Relaxed structures: MoHf2C3

A uniaxial stress strained MoHf2C3 along [11-20]. Positive strain is tensile. Indices refer to the conventional cell of the ordered crystal (P63mc). The atoms and the rest of the lattice relaxed, so that the only stress is the imposed one.

MoHf2C3 (P63mc), relaxed in PBEsol (VASP):
{"group": "P6_3mc", "cell": {"a": 3.561, "c": 15.611}, "sites": [["C", "2a", 0, 0, 0.3801], ["C", "2b", "1/3", "2/3", 0.0179], ["C", "2b", "1/3", "2/3", 0.7099], ["Hf", "2b", "1/3", "2/3", 0.1652], ["Hf", "2b", "1/3", "2/3", 0.8477], ["Mo", "2a", 0, 0, 0.0023]]}

MoHf2C3 (P63mc), +1.5% uniaxial strain along [11-20], relaxed in PBEsol (VASP):
{"group": "Cmc2_1", "cell": {"a": 3.615, "b": 6.099, "c": 15.563}, "sites": [["C", "4a", 0, 0.0081, 0.6202], ["C", "4a", 0, 0.327, 0.9823], ["C", "4a", 0, 0.3313, 0.2903], ["Hf", "4a", 0, 0.3297, 0.1519], ["Hf", "4a", 0, 0.3323, 0.8347], ["Mo", "4a", 0, 0.0103, 0.4975]]}

MoHf2C3 (P63mc), +3% uniaxial strain along [11-20], relaxed in PBEsol (VASP):
{"group": "Cmc2_1", "cell": {"a": 3.668, "b": 6.027, "c": 15.504}, "sites": [["C", "4a", 0, 0.0179, 0.6205], ["C", "4a", 0, 0.3194, 0.9823], ["C", "4a", 0, 0.3278, 0.2906], ["Hf", "4a", 0, 0.3245, 0.1516], ["Hf", "4a", 0, 0.3324, 0.8345], ["Mo", "4a", 0, 0.022, 0.4974]]}

MoHf2C3 (P63mc), +4.5% uniaxial strain along [11-20], relaxed in PBEsol (VASP):
{"group": "Cmc2_1", "cell": {"a": 3.722, "b": 5.955, "c": 15.427}, "sites": [["C", "4a", 0, 0.0292, 0.6209], ["C", "4a", 0, 0.3108, 0.9823], ["C", "4a", 0, 0.3237, 0.2911], ["Hf", "4a", 0, 0.3183, 0.1513], ["Hf", "4a", 0, 0.3325, 0.8343], ["Mo", "4a", 0, 0.0344, 0.4971]]}

MoHf2C3 (P63mc), +4.5% uniaxial strain along [11-20], other dimensions held, relaxed in PBEsol (VASP):
{"group": "Cmc2_1", "cell": {"a": 3.722, "b": 6.168, "c": 15.607}, "sites": [["C", "4a", 0, 0.0129, 0.6207], ["C", "4a", 0, 0.3236, 0.9825], ["C", "4a", 0, 0.3304, 0.2907], ["Hf", "4a", 0, 0.3276, 0.1509], ["Hf", "4a", 0, 0.3316, 0.8339], ["Mo", "4a", 0, 0.0156, 0.4983]]}
